Cubic Mn7Si from first principles

This crystal was modelled from Cu7Ge (Fm-3m) by replacing Cu by Mn, then replacing Ge by Si.

Method
r2SCAN: meta-GGA DFT (VASP), gave the structure
PET-OMat-S: machine-learned potential, relaxed for itself

Computing times, on virtual CPUs of a shared Intel Xeon server
Method | k-points | One run
r2SCAN (VASP) | 8×8×8 | not given
r2SCAN (GPAW) | 8×8×8 | 4.3 min on 8 CPUs
TM (VASP) | 8×8×8 | not given
PET-OMat-S | n/a | under 1 s on 1 CPU
PBEsol+DMFT (w2dynamics) | 12×12×12 | not given
One run is the wall time to compute the 8-atom cell from scratch, at fixed geometry with those k-points, plus any analysis of its bands, orbitals and charges, which differs between methods. DMFT's k-points and times are for primitive cells, which can have fewer atoms, and one run covers its bands and all the iterations of its loop.

r2SCAN tends to overstate a metal's moments. The formation energy's elemental references include antiferromagnetic fcc Mn. The density of states is a broadened average over interpolated bands, and can be 20% or more from the value at the Fermi level itself. The spins were started parallel, and another order may lie lower.

Properties
Property | r2SCAN | PET-OMat-S
Formation energy (eV/atom) | 0.093 | −0.155
Spin moment per atom (μB) | 3.11 | n/a
Volume per atom (Å³) | 14.19 | 11.62
Bulk modulus (GPa) | n/a | 116
Density of states at E_F (states/eV per atom) | 0.91 | n/a

It has no band gap in r2SCAN, and the states at the Fermi level are mainly Mn d. Dynamical mean-field theory (PBEsol+DMFT in w2dynamics; U = 6 eV and J = 0.76 eV on Mn d) describes the paramagnet at 600 K. Such results depend on U and J. The paramagnet is a bad metal, in which d electrons of Mn scatter too strongly to form quasiparticles, so it has no mass enhancement. It has unscreened d moments of up to 3.4 μB.

Stability
At 0 K, PET-OMat-S finds no imaginary vibration in a supercell of 64 atoms. In r2SCAN it is unstable against its elements.

Structure
{"space_group": "Fm-3m (No. 225)", "abc_angstrom": [7.686, 7.686, 7.686], "angles": [90, 90, 90], "sites": [["Mn", "4a", 0, 0, 0], ["Mn", "24d", 0, 0.25, 0.25], ["Si", "4b", 0, 0, 0.5]]}